Relaxed structures: La2Pd6B

In La2Pd6B, one B atom in 4 was replaced by C, Al or P. All runs used one cell of 36 atoms, in which the atoms and the lattice relaxed.

La2Pd6B (R-3m), relaxed in r2SCAN+D3(BJ):
{"group": "R-3m", "cell": {"a": 5.862, "c": 15.545}, "sites": [["B", "3a", 0, 0, 0], ["La", "6c", 0, 0, 0.2546], ["Pd", "18h", 0.003, 0.5015, 0.2445]]}

La2Pd6B (R-3m), relaxed in HSE06:
{"group": "R-3m", "cell": {"a": 5.896, "c": 15.674}, "sites": [["B", "3a", 0, 0, 0], ["La", "6c", 0, 0, 0.2526], ["Pd", "18h", 0.0015, 0.5008, 0.2462]]}

C substituting for B in La2Pd6B (R-3m), 1 in 4, relaxed in r2SCAN:
{"group": "R-3m", "cell": {"a": 11.863, "c": 15.462}, "sites": [["B", "9e", 0, 0.5, 0], ["C", "3a", 0, 0, 0], ["La", "6c", 0, 0, 0.2519], ["La", "18h", 0.001, 0.5005, 0.2535], ["Pd", "18h", 0.0825, 0.1649, 0.4209], ["Pd", "18h", 0.0837, 0.1673, 0.9146], ["Pd", "36i", 0.0018, 0.2506, 0.7552]]}

C substituting for B in La2Pd6B (R-3m), 1 in 4, relaxed in PBEsol:
{"group": "R-3m", "cell": {"a": 11.754, "c": 15.228}, "sites": [["B", "9e", 0, 0.5, 0], ["C", "3a", 0, 0, 0], ["La", "6c", 0, 0, 0.2525], ["La", "18h", 0.001, 0.5005, 0.2537], ["Pd", "18h", 0.0823, 0.1645, 0.4211], ["Pd", "18h", 0.0836, 0.1671, 0.9143], ["Pd", "36i", 0.0024, 0.2509, 0.7553]]}

C substituting for B in La2Pd6B (R-3m), 1 in 4, relaxed in r2SCAN+D3(BJ):
{"group": "R-3m", "cell": {"a": 11.78, "c": 15.375}, "sites": [["B", "9e", 0, 0.5, 0], ["C", "3a", 0, 0, 0], ["La", "6c", 0, 0, 0.2526], ["La", "18h", 0.001, 0.5005, 0.254], ["Pd", "18h", 0.0824, 0.1647, 0.4214], ["Pd", "18h", 0.0838, 0.1676, 0.9139], ["Pd", "36i", 0.0021, 0.2507, 0.7556]]}

C substituting for B in La2Pd6B (R-3m), 1 in 4, relaxed in HSE06:
{"group": "R-3m", "cell": {"a": 11.863, "c": 15.457}, "sites": [["B", "9e", 0, 0.5, 0], ["C", "3a", 0, 0, 0], ["La", "6c", 0, 0, 0.2502], ["La", "18h", 0.0009, 0.5005, 0.2526], ["Pd", "18h", 0.0827, 0.1654, 0.4198], ["Pd", "18h", 0.0834, 0.1668, 0.916], ["Pd", "36i", 0.0011, 0.2502, 0.7543]]}

Al substituting for B in La2Pd6B (R-3m), 1 in 4, relaxed in r2SCAN:
{"group": "R-3m", "cell": {"a": 11.81, "c": 16.003}, "sites": [["Al", "3a", 0, 0, 0], ["B", "9e", 0, 0.5, 0], ["La", "6c", 0, 0, 0.2611], ["La", "18h", 0.0046, 0.5023, 0.7463], ["Pd", "18h", 0.0829, 0.1658, 0.4235], ["Pd", "18h", 0.0906, 0.1812, 0.895], ["Pd", "36i", 0.001, 0.2519, 0.2489]]}

Al substituting for B in La2Pd6B (R-3m), 1 in 4, relaxed in PBEsol:
{"group": "R-3m", "cell": {"a": 11.697, "c": 15.797}, "sites": [["Al", "3a", 0, 0, 0], ["B", "9e", 0, 0.5, 0], ["La", "6c", 0, 0, 0.2622], ["La", "18h", 0.0047, 0.5023, 0.746], ["Pd", "18h", 0.0828, 0.1656, 0.4238], ["Pd", "18h", 0.0902, 0.1804, 0.8943], ["Pd", "36i", 0.0004, 0.252, 0.2488]]}

Al substituting for B in La2Pd6B (R-3m), 1 in 4, relaxed in r2SCAN+D3(BJ):
{"group": "R-3m", "cell": {"a": 11.738, "c": 15.887}, "sites": [["Al", "3a", 0, 0, 0], ["B", "9e", 0, 0.5, 0], ["La", "6c", 0, 0, 0.2614], ["La", "18h", 0.0045, 0.5023, 0.7459], ["Pd", "18h", 0.0827, 0.1655, 0.4239], ["Pd", "18h", 0.0904, 0.1807, 0.8951], ["Pd", "36i", 0.0006, 0.2519, 0.2485]]}

Al substituting for B in La2Pd6B (R-3m), 1 in 4, relaxed in HSE06:
{"group": "R-3m", "cell": {"a": 11.809, "c": 16.008}, "sites": [["Al", "3a", 0, 0, 0], ["B", "9e", 0, 0.5, 0], ["La", "6c", 0, 0, 0.2604], ["La", "18h", 0.0043, 0.5022, 0.7481], ["Pd", "18h", 0.0832, 0.1663, 0.4223], ["Pd", "18h", 0.09, 0.1799, 0.8955], ["Pd", "36i", 0.001, 0.2518, 0.2502]]}

P substituting for B in La2Pd6B (R-3m), 1 in 4, relaxed in r2SCAN:
{"group": "R-3m", "cell": {"a": 11.918, "c": 15.595}, "sites": [["B", "9e", 0, 0.5, 0], ["La", "6c", 0, 0, 0.2604], ["La", "18h", 0.0054, 0.5027, 0.7469], ["P", "3a", 0, 0, 0], ["Pd", "18h", 0.083, 0.166, 0.423], ["Pd", "18h", 0.0893, 0.1787, 0.8979], ["Pd", "36i", 0.0006, 0.2522, 0.7509]]}

P substituting for B in La2Pd6B (R-3m), 1 in 4, relaxed in PBEsol:
{"group": "R-3m", "cell": {"a": 11.797, "c": 15.409}, "sites": [["B", "9e", 0, 0.5, 0], ["La", "6c", 0, 0, 0.2608], ["La", "18h", 0.0051, 0.5026, 0.7465], ["P", "3a", 0, 0, 0], ["Pd", "18h", 0.0828, 0.1657, 0.4231], ["Pd", "18h", 0.0887, 0.1774, 0.898], ["Pd", "36i", 0.0012, 0.2526, 0.7513]]}

P substituting for B in La2Pd6B (R-3m), 1 in 4, relaxed in r2SCAN+D3(BJ):
{"group": "R-3m", "cell": {"a": 11.842, "c": 15.495}, "sites": [["B", "9e", 0, 0.5, 0], ["La", "6c", 0, 0, 0.2603], ["La", "18h", 0.0053, 0.5026, 0.7464], ["P", "3a", 0, 0, 0], ["Pd", "18h", 0.0828, 0.1655, 0.4232], ["Pd", "18h", 0.0894, 0.1787, 0.8979], ["Pd", "36i", 0.0009, 0.2523, 0.7514]]}

P substituting for B in La2Pd6B (R-3m), 1 in 4, relaxed in HSE06:
{"group": "R-3m", "cell": {"a": 11.931, "c": 15.551}, "sites": [["B", "9e", 0, 0.5, 0], ["La", "6c", 0, 0, 0.2589], ["La", "18h", 0.0048, 0.5024, 0.7478], ["P", "3a", 0, 0, 0], ["Pd", "18h", 0.0832, 0.1664, 0.4217], ["Pd", "18h", 0.0891, 0.1782, 0.8995], ["Pd", "36i", 0.0002, 0.2517, 0.7503]]}
